Relaxed structures: Mo2CoAg

In Mo2CoAg, every Mo atom was replaced by Ta or W. Each began in the structure of Mo2CoAg, and the atoms and the lattice relaxed within its symmetry.

Ta2CoAg (Pmm2), held on the lattice of Mo2CoAg, relaxed in PBEsol (GPAW):
{"group": "Pmm2", "cell": {"a": 2.666, "b": 4.369, "c": 4.856}, "sites": [["Ag", "1c", 0.5, 0, 0.3401], ["Co", "1d", 0.5, 0.5, 0.6712], ["Ta", "1a", 0, 0, 0.8181], ["Ta", "1b", 0, 0.5, 0.1706]]}
